Crystal record: NaAu3Se2 (P-3m1)

This crystal was modelled from RbAu3Se2 (P-3m1) by replacing Rb by Na.

VASP relaxed the cell in PBE, with PBE PAW potentials (Na_pv, Se, Au), a 450 eV cutoff, Gaussian smearing of 0.02 eV. That geometry also served for G0W0@LDA (ABINIT). A copy was also relaxed with the machine-learned potential MACE-MPA-0.

Computing times, on virtual CPUs of a shared server
Method | k-points | One run
PBE (VASP) | 5×5×4 | not given
r2SCAN (GPAW) | 5×5×4 | 2.8 min on 2 CPUs
HSE06@PBE (GPAW) | 3×3×3 | 70 s on 2 CPUs
G0W0@LDA (ABINIT) | 2×2×2 | not given
MACE-MPA-0 | n/a | under 1 s on 1 CPU
One run is the wall time to compute the 6-atom cell from scratch, at fixed geometry with those k-points, plus any analysis of its bands, orbitals and charges, which differs between methods.

A machine-learned potential finds that this structure, once disturbed, distorts and gains at least 51 meV per atom. The G0W0@LDA k-mesh misses a band edge, which was reached by a step of 0.19 eV along the PBE bands. In PBE, the conduction edge lies off the points of symmetry and was only roughly located, which at times puts the electron mass 10% or more off.

data_NaAu3Se2
_symmetry_space_group_name_H-M 'P-3m1'
_symmetry_Int_Tables_number 164
_cell_length_a 5.927
_cell_length_b 5.927
_cell_length_c 5.523
_cell_angle_alpha 90
_cell_angle_beta 90
_cell_angle_gamma 120
loop_
_atom_site_label
_atom_site_fract_x
_atom_site_fract_y
_atom_site_fract_z
Se1 0.3333 0.6667 0.3303
Na1 0 0 0.5
Au1 0 0.5 0

Method | Band gap (eV) | Formation energy (eV/atom) | Volume per atom (Å³) | Harmonic-mean electron mass (m_e)
PBE | 0.85 | −0.306 | 28.00 | 0.225
G0W0@LDA | 1.17 | n/a | n/a | n/a
MACE-MPA-0 | n/a | −0.294 | 27.78 | n/a

In PBE the gap is indirect; the valence edge is mainly Au d and Se p. PBEsol+D3(BJ) in the program Quantum ESPRESSO disagrees on the volume per atom, giving 23.05 Å³. Local-orbital vdW-DF-cx in the program SIESTA disagrees on the formation energy, giving −0.126 eV/atom.

At 0 K, PBE finds it unstable, with imaginary vibration at the zone centre (down to 39i cm⁻¹), though local-orbital vdW-DF-cx in the program SIESTA finds no imaginary vibration at the zone centre.